Relaxed structures: Ti2GeSi3

Films of Ti2GeSi3 with (001) faces were cut to different thicknesses. Each has the bulk's composition, and bare surfaces. Indices refer to the conventional cell of the ordered crystal (P2/c). The in-plane lattice was held at the bulk's, and all atoms relaxed.

Ti2GeSi3 (P2/c), relaxed in PBEsol (GPAW):
{"group": "P2/c", "cell": {"a": 4.819, "b": 8.283, "c": 4.919, "beta": 119.39}, "sites": [["Ge", "2f", 0.5, 0.0444, 0.25], ["Si", "2e", 0, 0.2164, 0.25], ["Si", "2e", 0, 0.4612, 0.75], ["Si", "2f", 0.5, 0.2931, 0.75], ["Ti", "2e", 0, 0.1279, 0.75], ["Ti", "2f", 0.5, 0.3767, 0.25]]}

The (001) surface of Ti2GeSi3 (P2/c), 4.3 Å film, relaxed in PBEsol (GPAW):
12
Lattice="4.8188 0 0 0 8.2832 0 0 0 15.1411" pbc="T T F"
Ge 0.452 8.049 6.358
Si 0.754 2.381 6.459
Si 2.841 3.848 6.471
Si 3.135 6.39 6.488
Ti 3.003 1.054 6.697
Ti 0.592 5.145 6.666
Ti 1.807 7.229 8.445
Ti 4.218 3.138 8.475
Si 1.675 1.893 8.653
Si 1.969 4.435 8.67
Si 4.056 5.902 8.682
Ge 4.358 0.235 8.783

The (001) surface of Ti2GeSi3 (P2/c), 6.4 Å film, relaxed in PBEsol (GPAW):
18
Lattice="4.8188 0 0 0 8.2832 0 0 0 17.2822" pbc="T T F"
Ge 0.797 7.94 6.288
Ti 3.08 1.126 6.486
Si 0.719 2.424 6.509
Si 2.861 3.825 6.494
Ti 0.511 5.136 6.521
Si 2.93 6.396 6.481
Ge 4.211 0.314 8.641
Si 1.801 1.757 8.641
Ti 4.211 3.148 8.641
Si 1.801 4.497 8.641
Si 4.211 5.926 8.641
Ti 1.801 7.241 8.641
Ti 0.522 1.126 10.797
Si 2.884 2.424 10.773
Si 0.741 3.825 10.788
Ti 3.092 5.136 10.761
Si 0.673 6.396 10.802
Ge 2.805 7.94 10.995

The (001) surface of Ti2GeSi3 (P2/c), 8.6 Å film, relaxed in PBEsol (GPAW):
24
Lattice="4.8188 0 0 0 8.2832 0 0 0 19.4234" pbc="T T F"
Ge 0.841 7.852 6.247
Ti 3.077 1.108 6.456
Si 0.743 2.347 6.48
Si 2.816 3.878 6.525
Si 2.987 6.445 6.53
Ti 0.512 5.139 6.575
Ge 4.253 0.308 8.558
Si 1.835 1.772 8.603
Ti 4.219 3.12 8.564
Si 1.809 4.483 8.677
Si 4.164 5.887 8.686
Ti 1.792 7.236 8.658
Si 3.05 2.396 10.738
Si 0.587 3.8 10.747
Ti 0.604 1.047 10.765
Si 0.561 6.511 10.82
Ti 2.996 5.163 10.859
Ge 2.962 7.976 10.865
Ti 1.884 3.144 12.848
Si 4.228 1.838 12.893
Si 4.399 4.406 12.898
Si 1.653 5.936 12.943
Ti 4.138 7.175 12.967
Ge 1.555 0.431 13.177
